Relaxed structures from a DFT study of Rh on Si's site in GeSi (F-43m)

They can include metastable forms and reference structures, such as a clean host or a free molecule. Learned potentials proposed many of the starting structures, and made any amorphous part.

A periodic cell (Ge27RhSi26, charge -1), relaxed in r2SCAN:
54
Lattice="-8.3202 0 8.3202 0 8.3202 8.3202 -8.3202 8.3202 0" pbc="T T T"
Ge -5.555 2.795 2.762
Ge -2.754 5.516 2.766
Ge -8.293 5.645 2.758
Si -9.677 9.667 4.139
Si -4.148 4.153 4.169
Si -6.86 6.978 4.183
Ge -11.092 5.577 5.545
Ge -2.778 8.289 5.538
Ge -11.088 11.067 5.549
Ge -5.547 5.513 5.571
Ge -8.298 8.311 5.567
Si -4.16 6.921 6.936
Si -6.922 9.725 6.947
Si -9.708 12.476 6.928
Si -6.925 4.101 6.961
Si -9.689 6.932 6.952
Si -12.5 9.668 6.957
Ge -8.318 5.509 8.318
Ge -13.885 5.644 8.34
Ge -11.075 8.313 8.34
Ge -5.548 8.309 8.323
Ge -8.305 11.115 8.334
Ge -11.1 13.847 8.327
Ge -13.977 10.961 8.42
Si -9.673 4.1 9.711
Si -6.932 6.911 9.705
Rh -15.25 9.429 9.705
Si -9.693 9.726 9.716
Si -4.17 9.725 9.696
Si -12.511 12.425 9.704
Si -6.93 12.539 9.708
Si -9.702 15.318 9.651
Si -12.467 6.983 9.772
Ge -16.531 10.959 10.985
Ge -8.315 8.308 11.088
Ge -2.786 8.319 11.077
Ge -11.065 11.117 11.114
Ge -13.864 13.836 11.096
Ge -13.755 8.455 11.22
Si -15.255 12.425 12.449
Si -9.704 6.921 12.474
Si -6.941 9.725 12.466
Si -9.683 12.558 12.451
Si -12.491 15.256 12.462
Si -12.395 9.746 12.564
Ge -5.558 8.317 13.845
Ge -8.342 11.121 13.832
Ge -16.633 13.844 13.848
Ge -13.844 11.117 13.894
Si -9.806 9.756 15.149
Si -15.308 15.312 15.241
Si -12.505 12.557 15.275
Ge -8.429 8.503 16.509
Ge -11.123 11.12 16.615

A periodic cell (Ge27RhSi26, charge -1, atomic moments summing to 1.2 μB), relaxed in r2SCAN:
54
Lattice="-8.3202 0 8.3202 0 8.3202 8.3202 -8.3202 8.3202 0" pbc="T T T"
Ge -8.321 5.546 2.778
Ge -2.78 5.549 2.771
Ge -11.074 8.316 2.764
Si -6.909 6.936 4.146
Si -9.658 9.713 4.116
Si -4.156 4.162 4.16
Ge -5.546 5.549 5.537
Ge -8.309 8.312 5.531
Ge -11.092 11.076 5.545
Ge -8.32 2.765 5.57
Ge -13.873 8.314 5.561
Ge -8.321 13.864 5.55
Si -6.931 4.174 6.939
Si -9.71 6.948 6.926
Si -4.15 6.939 6.922
Si -6.929 9.712 6.923
Si -9.707 12.479 6.931
Si -12.522 9.712 6.977
Ge -11.065 2.764 8.317
Ge -13.859 5.546 8.315
Ge -8.324 5.56 8.312
Ge -16.617 8.339 8.331
Ge -11.106 8.314 8.327
Ge -5.539 8.322 8.314
Ge -8.317 11.089 8.32
Ge -11.087 13.865 8.318
Ge -5.619 2.802 8.393
Si -9.695 4.172 9.705
Si -12.492 6.938 9.726
Si -6.93 6.943 9.707
Rh -15.261 9.684 9.697
Si -9.714 9.713 9.708
Si -4.147 9.713 9.704
Si -12.485 12.491 9.717
Si -6.931 12.487 9.706
Si -9.695 15.251 9.687
Ge -8.238 2.804 11.024
Ge -8.323 8.321 11.098
Ge -13.896 8.351 11.067
Ge -11.112 11.083 11.101
Ge -5.545 11.09 11.091
Ge -13.853 13.885 11.105
Si -9.715 6.938 12.488
Si -12.494 9.669 12.466
Si -6.932 9.712 12.489
Si -15.241 12.494 12.477
Si -9.702 12.467 12.482
Si -12.467 15.272 12.49
Ge -13.856 11.084 13.847
Ge -11.093 8.341 13.864
Ge -11.089 13.858 13.867
Si -9.69 9.672 15.264
Si -12.473 12.467 15.255
Si -15.271 15.247 15.259

A periodic cell (Ge27RhSi26, charge +1), relaxed in r2SCAN:
54
Lattice="-8.3202 0 8.3202 0 8.3202 8.3202 -8.3202 8.3202 0" pbc="T T T"
Ge -2.791 5.558 2.778
Ge -8.342 11.09 2.795
Si -4.174 4.157 4.146
Si -6.963 6.939 4.138
Si -9.721 9.659 4.174
Ge -2.772 2.798 5.543
Ge -5.541 5.561 5.527
Ge -2.773 8.298 5.545
Ge -5.538 11.065 5.545
Ge -0.008 5.555 5.558
Ge -8.319 8.303 5.561
Si -6.952 4.159 6.917
Si -9.704 6.91 6.932
Si -4.164 6.932 6.934
Si -12.463 9.661 6.919
Si -6.929 9.697 6.934
Si -9.693 12.475 6.945
Ge -5.511 2.789 8.289
Ge -8.316 5.537 8.323
Ge -2.758 5.559 8.309
Ge -11.072 8.304 8.318
Ge -5.55 8.307 8.323
Ge -8.314 11.075 8.322
Ge -2.777 11.068 8.314
Ge -5.542 13.834 8.312
Ge -16.601 8.34 8.36
Si -9.72 4.153 9.682
Si -12.497 6.936 9.667
Si -6.933 6.923 9.707
Si -9.701 9.698 9.709
Si -4.164 9.698 9.704
Rh -15.251 9.786 9.694
Si -12.461 12.476 9.739
Si -6.933 12.467 9.704
Si -9.693 15.252 9.746
Ge -13.911 8.35 11.043
Ge -8.316 8.308 11.091
Ge -2.794 8.304 11.096
Ge -11.086 11.065 11.102
Ge -5.551 11.077 11.087
Ge -8.322 13.834 11.099
Ge -13.87 13.859 11.094
Si -9.704 6.931 12.475
Si -12.487 9.682 12.469
Si -6.935 9.7 12.477
Si -15.23 12.471 12.494
Si -9.71 12.459 12.49
Si -12.481 15.231 12.485
Ge -5.548 8.306 13.851
Ge -8.323 11.068 13.869
Ge -11.092 13.847 13.866
Si -12.473 12.458 15.244
Si -9.701 9.685 15.262
Si -15.222 15.252 15.268

A periodic cell (Ge27RhSi26, charge -3), relaxed in r2SCAN:
54
Lattice="-8.3202 0 8.3202 0 8.3202 8.3202 -8.3202 8.3202 0" pbc="T T T"
Ge -5.533 2.75 2.785
Ge -11.028 8.341 2.778
Ge -5.399 7.818 2.933
Si -9.598 9.756 4.117
Si -4.141 4.152 4.178
Si -6.97 6.739 4.222
Ge -8.306 8.28 5.522
Ge -5.535 5.48 5.63
Ge -13.858 8.339 5.61
Ge -11.059 11.086 5.58
Si -4.124 7.049 6.815
Si -9.714 6.931 6.929
Si -6.942 9.722 6.902
Si -9.706 12.567 6.932
Si -6.926 4.109 6.995
Si -12.525 9.758 7.041
Ge -8.317 5.543 8.323
Ge -2.733 5.708 8.277
Ge -11.123 8.281 8.337
Ge -5.531 8.335 8.292
Ge -8.351 11.093 8.292
Ge -5.545 13.786 8.253
Ge -13.943 11.162 8.531
Ge -16.353 8.54 8.597
Si -12.436 12.65 9.649
Si -9.64 4.104 9.713
Si -12.422 6.743 9.678
Si -6.939 6.976 9.704
Si -9.741 9.722 9.701
Si -4.122 9.716 9.696
Si -6.937 12.447 9.703
Si -9.597 15.333 9.679
Rh -14.81 9.689 10.135
Ge -11.186 11.125 11.02
Ge -16.421 11.151 11.017
Ge -11.007 5.478 11.106
Ge -5.518 5.625 11.119
Ge -8.35 8.337 11.112
Ge -8.389 13.783 11.093
Si -13.082 9.946 11.884
Si -9.826 7.051 12.52
Si -6.941 9.716 12.518
Si -9.746 12.378 12.496
Si -15.31 12.648 12.52
Si -12.442 15.311 12.515
Ge -11.293 8.632 13.671
Ge -13.944 11.128 13.779
Ge -8.362 5.707 13.903
Ge -11.096 13.828 13.864
Ge -8.355 11.029 13.96
Si -12.464 12.378 15.216
Si -9.64 9.485 15.316
Si -15.278 15.329 15.358
Ge -10.999 11.027 16.603

A periodic cell (Ge27RhSi26, charge -2, atomic moments summing to 0.5 μB), relaxed in r2SCAN:
54
Lattice="-8.3202 0 8.3202 0 8.3202 8.3202 -8.3202 8.3202 0" pbc="T T T"
Ge -5.55 2.788 2.764
Ge -2.753 5.51 2.763
Ge -8.301 5.626 2.759
Si -9.649 9.685 4.108
Si -4.145 4.154 4.17
Si -6.855 6.955 4.174
Ge -8.334 2.794 5.54
Ge -11.091 5.561 5.546
Ge -8.296 8.305 5.546
Ge -2.775 8.316 5.541
Ge -11.092 11.043 5.544
Ge -8.314 13.831 5.527
Ge -5.551 5.51 5.564
Si -9.694 6.939 6.945
Si -4.152 6.922 6.924
Si -6.922 9.72 6.935
Si -9.717 12.47 6.92
Si -6.915 4.116 6.972
Si -12.532 9.684 6.984
Ge -11.093 2.792 8.302
Ge -8.32 5.519 8.317
Ge -13.879 5.625 8.333
Ge -11.094 8.306 8.341
Ge -5.539 8.311 8.316
Ge -8.31 11.107 8.327
Ge -11.107 13.832 8.325
Ge -14.016 10.984 8.459
Si -9.71 15.281 9.634
Si -9.659 4.111 9.723
Si -6.931 6.924 9.707
Rh -15.25 9.432 9.705
Si -9.705 9.721 9.713
Si -4.156 9.721 9.697
Si -12.522 12.435 9.693
Si -6.93 12.526 9.706
Si -12.469 6.957 9.781
Ge -16.487 10.985 10.949
Ge -8.321 8.314 11.095
Ge -2.767 8.309 11.071
Ge -11.087 11.112 11.109
Ge -13.861 13.843 11.098
Ge -13.779 8.396 11.191
Si -15.263 12.437 12.441
Si -9.712 6.923 12.483
Si -12.427 9.718 12.531
Si -6.938 9.722 12.478
Si -9.684 12.53 12.456
Si -12.485 15.261 12.468
Ge -5.565 8.306 13.864
Ge -13.846 11.111 13.872
Si -9.761 9.721 15.192
Si -15.323 15.276 15.237
Si -12.499 12.528 15.275
Ge -8.402 8.415 16.537

A periodic cell (Ge64RhSi63, charge -1), relaxed in r2SCAN:
128
Lattice="-11.0936 0 11.0936 0 11.0936 11.0936 -11.0936 11.0936 0" pbc="T T T"
Ge -2.755 5.511 2.762
Ge -8.325 5.569 2.769
Ge -11.071 8.402 2.755
Si -12.441 12.462 4.126
Si -4.155 4.153 4.161
Si -6.928 6.941 4.166
Si -9.652 9.756 4.166
Ge -5.546 5.54 5.548
Ge -11.094 5.576 5.534
Ge -13.863 8.336 5.545
Ge -2.766 8.301 5.538
Ge -13.848 13.856 5.534
Ge -11.082 16.611 5.53
Ge -8.316 8.321 5.558
Ge -11.083 11.088 5.554
Ge -5.499 11.085 5.596
Si -6.933 4.154 6.939
Si -9.695 6.926 6.946
Si -4.16 6.927 6.935
Si -12.473 9.711 6.941
Si -6.928 9.709 6.945
Si -15.251 12.47 6.938
Si -9.7 12.489 6.936
Si -12.478 15.25 6.932
Ge -8.331 5.513 8.339
Ge -13.87 5.558 8.318
Ge -16.644 8.335 8.325
Ge -11.089 8.314 8.324
Ge -5.557 8.302 8.329
Ge -13.859 11.095 8.333
Ge -8.321 11.095 8.328
Ge -2.826 11.083 8.268
Ge -16.656 13.857 8.34
Ge -11.085 13.873 8.325
Ge -13.866 16.636 8.322
Si -9.709 4.108 9.739
Si -12.477 6.934 9.712
Si -6.94 6.908 9.713
Si -15.251 9.712 9.717
Si -9.704 9.703 9.714
Si -4.173 9.708 9.7
Si -18.065 12.462 9.744
Si -12.474 12.494 9.715
Si -6.934 12.488 9.71
Si -15.256 15.249 9.71
Si -9.706 15.273 9.713
Si -12.482 18.034 9.706
Ge -11.1 5.526 11.087
Ge -16.655 5.575 11.094
Ge -13.866 8.316 11.099
Ge -8.323 8.303 11.097
Ge -2.771 8.334 11.091
Ge -19.436 8.402 11.116
Ge -16.639 11.091 11.107
Ge -11.092 11.094 11.097
Ge -5.552 11.095 11.097
Ge -13.864 13.873 11.105
Ge -8.321 13.877 11.096
Ge -16.658 16.609 11.107
Ge -11.086 16.661 11.102
Ge -19.537 13.745 11.199
Si -12.465 20.87 12.432
Si -12.442 4.104 12.479
Si -15.244 6.928 12.492
Si -9.707 6.909 12.481
Si -12.475 9.703 12.484
Si -6.939 9.702 12.479
Si -18.034 9.764 12.536
Rh -20.794 12.21 12.486
Si -15.254 12.489 12.49
Si -9.706 12.487 12.481
Si -4.161 12.491 12.473
Si -18.069 15.197 12.483
Si -12.476 15.273 12.483
Si -6.937 15.272 12.481
Si -15.26 18.027 12.472
Si -9.707 18.07 12.482
Ge -22.073 13.743 13.753
Ge -16.636 8.326 13.871
Ge -11.091 8.303 13.864
Ge -13.861 11.095 13.867
Ge -8.322 11.093 13.866
Ge -2.776 11.095 13.859
Ge -16.629 13.877 13.888
Ge -11.092 13.877 13.866
Ge -5.55 13.872 13.861
Ge -19.408 16.62 13.876
Ge -13.852 16.672 13.869
Ge -16.639 19.412 13.866
Ge -19.299 11.225 14.001
Si -12.476 6.908 15.248
Si -9.71 9.702 15.249
Si -6.939 12.491 15.249
Si -20.799 15.199 15.219
Si -18.031 18.029 15.25
Si -12.456 18.084 15.232
Si -15.256 20.809 15.248
Si -15.243 9.709 15.261
Si -12.479 12.489 15.253
Si -15.239 15.28 15.251
Si -9.707 15.272 15.251
Si -17.92 12.499 15.365
Ge -8.322 8.317 16.641
Ge -11.091 11.095 16.635
Ge -5.551 11.099 16.635
Ge -13.87 13.875 16.639
Ge -8.326 13.872 16.638
Ge -16.639 16.652 16.643
Ge -19.394 13.879 16.658
Si -12.488 9.708 18.014
Si -15.255 12.486 18.027
Si -9.715 12.491 18.025
Si -18.029 15.281 18.046
Si -12.482 15.28 18.007
Si -20.81 18.026 18.02
Si -15.255 18.045 18.027
Si -18.032 20.807 18.022
Ge -11.098 8.329 19.411
Ge -8.327 11.093 19.406
Ge -16.641 13.875 19.414
Ge -11.115 13.882 19.395
Ge -19.414 16.673 19.431
Si -12.593 12.505 20.685
Si -15.272 15.279 20.801
Si -18.05 18.084 20.826
Si -20.848 20.863 20.804
Ge -11.201 11.257 22.062
Ge -13.882 13.88 22.167

A periodic cell (Ge64RhSi63, atomic moments summing to 0.6 μB), relaxed in r2SCAN:
128
Lattice="-11.0936 0 11.0936 0 11.0936 11.0936 -11.0936 11.0936 0" pbc="T T T"
Ge -5.551 5.552 0.001
Ge -8.321 5.549 2.772
Ge -2.767 5.532 2.773
Ge -11.084 8.342 2.77
Ge -5.545 8.32 2.776
Si -12.463 12.453 4.144
Si -4.159 4.155 4.16
Si -6.933 6.935 4.161
Si -9.693 9.722 4.161
Ge -5.546 5.545 5.547
Ge -11.091 5.552 5.543
Ge -13.864 8.32 5.546
Ge -2.771 8.31 5.546
Ge -13.857 13.865 5.54
Ge -11.09 16.624 5.541
Ge -8.316 8.318 5.551
Ge -11.087 11.085 5.554
Ge -5.524 11.089 5.569
Ge -8.308 13.862 5.558
Si -6.933 4.156 6.934
Si -9.704 6.928 6.938
Si -4.158 6.927 6.935
Si -12.477 9.703 6.937
Si -6.929 9.705 6.935
Si -15.25 12.466 6.936
Si -9.702 12.479 6.938
Si -12.476 15.248 6.935
Ge -13.866 5.546 8.32
Ge -8.321 5.533 8.325
Ge -16.64 8.32 8.322
Ge -11.091 8.314 8.322
Ge -5.548 8.31 8.321
Ge 0 8.324 8.323
Ge -13.86 11.088 8.327
Ge -8.318 11.086 8.324
Ge -2.796 11.088 8.296
Ge -16.646 13.865 8.329
Ge -11.088 13.864 8.325
Ge -5.546 13.863 8.32
Ge -13.864 16.637 8.322
Ge -8.32 16.645 8.326
Si -9.718 4.138 9.713
Si -12.479 6.932 9.708
Si -6.933 6.92 9.708
Si -15.251 9.703 9.71
Si -9.705 9.7 9.71
Si -4.16 9.704 9.703
Si -18.044 12.453 9.722
Si -12.476 12.481 9.711
Si -6.933 12.478 9.709
Si -15.251 15.248 9.71
Si -9.706 15.256 9.711
Si -12.478 18.03 9.708
Ge -11.095 5.54 11.09
Ge -19.418 8.341 11.102
Ge -13.865 8.314 11.095
Ge -8.318 8.309 11.094
Ge -2.767 8.326 11.092
Ge -16.633 11.087 11.1
Ge -11.091 11.088 11.096
Ge -5.547 11.086 11.093
Ge -19.465 13.821 11.126
Ge -13.862 13.864 11.099
Ge -8.318 13.866 11.096
Ge -2.784 13.865 11.082
Ge -16.646 16.623 11.096
Ge -11.09 16.645 11.096
Si -12.47 4.136 12.467
Si -15.249 6.929 12.481
Si -9.706 6.923 12.48
Si -18.03 9.726 12.492
Si -12.477 9.7 12.482
Si -6.934 9.701 12.48
Rh -20.794 12.387 12.485
Si -15.249 12.479 12.485
Si -9.705 12.479 12.482
Si -4.162 12.48 12.476
Si -18.044 15.221 12.494
Si -12.475 15.256 12.48
Si -6.933 15.256 12.482
Si -15.254 18.023 12.482
Si -9.706 18.038 12.481
Si -12.467 20.828 12.476
Ge -22.15 13.821 13.819
Ge -11.093 8.308 13.868
Ge -19.362 11.142 13.924
Ge -13.863 11.086 13.868
Ge -8.319 11.088 13.868
Ge -2.781 11.087 13.864
Ge -16.63 13.862 13.879
Ge -11.091 13.866 13.868
Ge -5.546 13.864 13.865
Ge -19.411 16.632 13.87
Ge -13.86 16.644 13.867
Ge -16.639 19.408 13.868
Si -20.787 15.223 15.239
Si -12.472 18.04 15.248
Si -12.478 6.92 15.253
Si -15.252 9.705 15.258
Si -9.707 9.7 15.252
Si -17.981 12.483 15.301
Si -12.478 12.479 15.253
Si -6.934 12.482 15.252
Si -15.246 15.259 15.256
Si -9.705 15.256 15.253
Si -18.027 18.024 15.253
Si -15.256 20.797 15.255
Ge -11.094 11.087 16.639
Ge -5.548 11.092 16.638
Ge -13.866 13.863 16.641
Ge -8.321 13.864 16.64
Ge -16.639 16.64 16.641
Ge -19.412 19.407 16.641
Si -12.483 9.704 18.026
Si -15.253 12.478 18.027
Si -9.71 12.48 18.024
Si -18.024 15.259 18.035
Si -12.482 15.26 18.018
Si -20.799 18.023 18.025
Si -15.253 18.028 18.027
Si -18.025 20.797 18.023
Ge -8.322 11.085 19.404
Ge -11.104 13.866 19.401
Si -12.528 12.489 20.751
Si -15.262 15.259 20.798
Si -18.033 18.04 20.807
Si -20.805 20.825 20.809
Ge -11.138 11.167 22.136

A periodic cell (Ge64RhSi63, charge -1), relaxed in r2SCAN:
128
Lattice="-11.0936 0 11.0936 0 11.0936 11.0936 -11.0936 11.0936 0" pbc="T T T"
Ge -0.001 0.018 0.021
Ge -5.542 2.774 2.773
Ge -8.321 5.552 2.774
Ge -11.094 8.331 2.774
Ge -13.857 11.094 2.776
Ge -8.356 11.123 2.779
Si -12.455 12.487 4.141
Si -4.154 4.162 4.161
Si -6.933 6.941 4.162
Si -9.701 9.712 4.161
Ge -5.545 5.549 5.545
Ge -13.866 8.324 5.547
Ge -11.094 11.092 5.544
Ge -13.856 13.862 5.538
Ge -5.547 0.003 5.551
Ge -8.321 2.776 5.552
Ge -11.095 5.55 5.551
Ge -8.322 8.322 5.553
Si -6.931 4.166 6.937
Si -9.703 6.936 6.933
Si -4.159 6.936 6.933
Si -12.48 9.712 6.936
Si -6.932 9.712 6.931
Si -15.249 12.484 6.932
Si -9.706 12.482 6.928
Si -12.479 15.255 6.929
Ge -11.093 2.774 8.334
Ge -5.547 2.773 8.322
Ge -13.866 5.549 8.325
Ge -2.771 5.547 8.32
Ge -8.32 5.556 8.319
Ge -16.645 8.325 8.324
Ge -11.092 8.321 8.32
Ge -5.545 8.326 8.319
Ge -19.418 11.101 8.336
Ge -13.87 11.095 8.324
Ge -8.321 11.097 8.32
Ge -11.092 13.868 8.318
Si -9.7 4.167 9.71
Si -12.48 6.938 9.712
Si -6.929 6.936 9.705
Si -15.263 9.715 9.715
Si -9.706 9.709 9.708
Si -4.156 9.71 9.707
Si -18.046 12.5 9.725
Si -12.483 12.487 9.708
Si -6.931 12.481 9.708
Si -15.257 15.258 9.706
Si -9.709 15.258 9.708
Si -12.48 18.032 9.706
Ge -13.854 2.774 11.096
Ge -8.347 2.788 11.118
Ge -16.639 5.55 11.095
Ge -11.095 5.545 11.094
Ge -5.545 5.553 11.097
Ge -19.418 8.338 11.097
Ge -13.872 8.324 11.096
Ge -8.319 8.321 11.093
Ge -2.776 8.322 11.097
Ge -16.659 11.1 11.098
Ge -11.095 11.097 11.094
Ge -5.543 11.095 11.096
Ge -13.872 13.87 11.097
Ge -8.319 13.869 11.094
Ge -11.094 16.646 11.097
Rh -20.77 12.454 12.441
Si -12.455 4.142 12.49
Si -15.251 6.933 12.485
Si -9.706 6.933 12.48
Si -18.049 9.73 12.497
Si -12.482 9.711 12.483
Si -6.932 9.708 12.481
Si -15.264 12.485 12.482
Si -9.706 12.483 12.482
Si -4.152 12.481 12.481
Si -18.033 15.258 12.475
Si -12.483 15.258 12.482
Si -6.932 15.256 12.483
Si -15.252 18.03 12.478
Si -9.707 18.036 12.482
Si -12.476 20.807 12.474
Ge -22.122 13.816 13.819
Ge -13.857 5.54 13.863
Ge -16.642 8.326 13.864
Ge -11.094 8.32 13.867
Ge -13.871 11.099 13.867
Ge -8.319 11.096 13.869
Ge -16.655 13.869 13.868
Ge -11.094 13.87 13.869
Ge -19.413 16.639 13.871
Ge -13.871 16.644 13.871
Ge -16.636 19.415 13.868
Si -20.805 15.241 15.24
Si -12.48 6.931 15.255
Si -15.258 9.711 15.255
Si -9.707 9.709 15.256
Si -18.036 12.475 15.251
Si -12.483 12.483 15.257
Si -6.932 12.486 15.256
Si -15.26 15.253 15.253
Si -9.706 15.258 15.257
Si -18.029 18.032 15.254
Si -12.477 18.032 15.253
Si -15.252 20.807 15.254
Ge -13.867 8.323 16.639
Ge -16.64 11.102 16.642
Ge -11.093 11.096 16.644
Ge -19.411 13.871 16.636
Ge -13.871 13.87 16.645
Ge -22.182 16.636 16.635
Ge -16.642 16.645 16.642
Ge -19.414 19.417 16.646
Si -12.481 9.709 18.031
Si -15.253 12.477 18.028
Si -9.708 12.484 18.035
Si -18.028 15.255 18.029
Si -12.478 15.252 18.034
Si -20.802 18.026 18.026
Si -15.254 18.031 18.031
Si -18.033 20.81 18.035
Ge -11.09 8.322 19.413
Ge -13.869 11.1 19.413
Ge -16.636 13.868 19.414
Ge -19.413 16.645 19.416
Si -12.475 12.473 20.807
Si -15.249 15.252 20.806
Si -18.032 18.036 20.809
Si -20.816 20.817 20.814

A periodic cell (Ge64RhSi63, charge +1), relaxed in r2SCAN:
128
Lattice="-11.0936 0 11.0936 0 11.0936 11.0936 -11.0936 11.0936 0" pbc="T T T"
Ge -2.777 5.548 2.782
Ge -5.547 8.32 2.782
Ge -11.091 13.865 2.773
Si -4.163 4.155 4.157
Si -6.936 6.928 4.157
Si -9.726 9.704 4.159
Si -12.482 12.462 4.159
Ge -2.776 2.781 5.549
Ge -5.546 5.546 5.548
Ge -13.867 8.318 5.547
Ge -8.311 8.32 5.547
Ge -2.772 8.317 5.546
Ge -5.547 11.083 5.546
Ge -0.01 5.548 5.551
Ge -11.098 11.09 5.553
Ge -8.322 13.866 5.555
Si -6.936 4.155 6.93
Si -9.715 6.934 6.932
Si -4.16 6.933 6.933
Si -12.483 9.701 6.936
Si -6.936 9.708 6.939
Si -15.254 12.47 6.933
Si -9.711 12.477 6.935
Si -12.478 15.249 6.938
Ge -5.546 2.781 8.319
Ge -13.867 5.545 8.321
Ge -8.312 5.548 8.317
Ge -2.776 5.547 8.321
Ge -16.64 8.318 8.321
Ge -11.094 8.32 8.322
Ge -5.547 8.316 8.322
Ge -0.009 8.32 8.321
Ge -13.866 11.093 8.32
Ge -8.324 11.095 8.324
Ge -2.775 11.084 8.318
Ge -11.093 13.864 8.325
Ge -5.55 13.867 8.322
Ge -8.32 16.637 8.321
Si -9.722 4.159 9.704
Si -12.482 6.932 9.705
Si -6.939 6.934 9.713
Si -15.25 9.701 9.703
Si -9.707 9.705 9.708
Si -4.164 9.709 9.711
Si -18.027 12.464 9.707
Si -12.479 12.476 9.708
Si -6.933 12.478 9.709
Si -15.251 15.249 9.71
Si -9.706 15.252 9.708
Si -12.477 18.023 9.711
Ge -11.094 5.549 11.092
Ge -5.543 5.548 11.086
Ge -13.865 8.319 11.093
Ge -8.323 8.323 11.098
Ge -2.773 8.319 11.086
Ge -22.181 11.101 11.099
Ge -16.633 11.09 11.089
Ge -11.091 11.092 11.095
Ge -5.548 11.096 11.099
Ge -19.417 13.864 11.097
Ge -13.863 13.864 11.094
Ge -8.321 13.865 11.094
Ge -2.782 13.865 11.094
Ge -11.092 16.637 11.096
Ge -5.548 16.636 11.092
Ge -8.319 19.403 11.091
Si -12.482 4.159 12.463
Si -15.255 6.933 12.47
Si -9.707 6.931 12.479
Si -18.028 9.706 12.46
Si -12.479 9.705 12.479
Si -6.932 9.706 12.483
Rh -20.803 12.484 12.482
Si -15.252 12.478 12.476
Si -9.706 12.479 12.48
Si -4.162 12.48 12.485
Si -18.025 15.253 12.495
Si -12.479 15.252 12.482
Si -6.935 15.251 12.479
Si -15.252 18.026 12.489
Si -9.707 18.024 12.481
Si -12.479 20.799 12.496
Ge -8.319 5.551 13.866
Ge -11.088 8.323 13.863
Ge -5.547 8.319 13.868
Ge -19.422 11.099 13.86
Ge -13.863 11.095 13.862
Ge -8.322 11.093 13.866
Ge -2.78 11.089 13.869
Ge -16.632 13.867 13.865
Ge -11.093 13.865 13.867
Ge -5.552 13.865 13.867
Ge -13.866 16.637 13.868
Ge -8.322 16.635 13.865
Ge -11.097 19.404 13.869
Si -12.474 6.936 15.247
Si -15.248 9.709 15.249
Si -9.704 9.707 15.255
Si -18.026 12.499 15.253
Si -12.479 12.479 15.253
Si -6.934 12.475 15.253
Si -20.783 15.255 15.255
Si -15.253 15.254 15.256
Si -9.708 15.251 15.252
Si -18.024 18.025 15.256
Si -12.482 18.021 15.258
Si -15.256 20.795 15.257
Ge -8.318 8.32 16.64
Ge -11.087 11.098 16.639
Ge -5.549 11.09 16.64
Ge -13.865 13.867 16.638
Ge -8.32 13.865 16.635
Ge -16.639 16.64 16.642
Ge -11.093 16.636 16.64
Si -12.475 9.71 18.021
Si -15.255 12.49 18.026
Si -9.701 12.48 18.027
Si -18.024 15.254 18.026
Si -12.483 15.254 18.026
Si -20.79 18.027 18.028
Si -15.252 18.025 18.028
Si -18.024 20.795 18.027
Ge -8.318 11.091 19.409
Ge -11.093 13.867 19.405
Si -12.482 12.499 20.798
Si -15.254 15.253 20.797
Si -18.023 18.021 20.797
Si -20.782 20.799 20.802
